Relaxed structures: ScInN2

In ScInN2, every In atom was replaced by Al or Ti. Each began in the structure of ScInN2, and the atoms and the lattice relaxed within its symmetry.

ScTiN2 (Pmmn), held on the lattice of ScInN2, relaxed in PBE (Quantum ESPRESSO):
{"group": "Pmmn", "origin": 2, "cell": {"a": 3.275, "b": 4.615, "c": 6.475}, "sites": [["N", "2b", 0.25, 0.75, 0.1152], ["N", "2b", 0.25, 0.75, 0.6374], ["Sc", "2a", 0.25, 0.25, 0.6295], ["Ti", "2a", 0.25, 0.25, 0.1192]]}
